Ir6GeSi2 (P-62m)

This crystal was built from Pt6GeSi2 (P-62m; itself made from Pt2Si by substitution) by replacing Pt by Ir.

VASP relaxed the cell in PBE, with PBE PAW potentials (Si, Ge_d, Ir), a 500 eV cutoff, Gaussian smearing of 0.1 eV. A copy was also relaxed with the machine-learned potential MACE-MPA-0.

Computing times, on virtual CPUs of a shared server
Method | k-points | One run
PBE (VASP) | 5×5×9 | 75 s on 1 CPU
SCAN (VASP) | 5×5×9 | 3 min on 1 CPU
MACE-MPA-0 | n/a | under 1 s on 1 CPU
One run is the wall time to compute the 9-atom cell from scratch, at fixed geometry with those k-points, plus any analysis of its bands, orbitals and charges, which differs between methods.

A machine-learned potential finds that this structure, once disturbed, distorts and gains at least 52 meV per atom. The density of states is a broadened average over interpolated bands, and can be 20% or more from the value at the Fermi level itself.

data_Ir6GeSi2
_symmetry_space_group_name_H-M 'P-62m'
_symmetry_Int_Tables_number 189
_cell_length_a 6.258
_cell_length_b 6.258
_cell_length_c 3.861
_cell_angle_alpha 90
_cell_angle_beta 90
_cell_angle_gamma 120
loop_
_atom_site_label
_atom_site_fract_x
_atom_site_fract_y
_atom_site_fract_z
Si1 0.3333 0.6667 0
Ge1 0 0 0.5
Ir1 0 0.5986 0.5
Ir2 0 0.2689 0

At 0 K, MACE-MPA-0 finds it unstable, with imaginary vibration at the zone centre (down to 40i cm⁻¹).

Property | PBE | MACE-MPA-0
Formation energy (eV/atom) | −0.166 | −0.201
Volume per atom (Å³) | 14.55 | 14.36
Density of states at E_F (states/eV per atom) | 0.88 | n/a

It has no band gap in PBE, and the states at the Fermi level are mainly Ir d.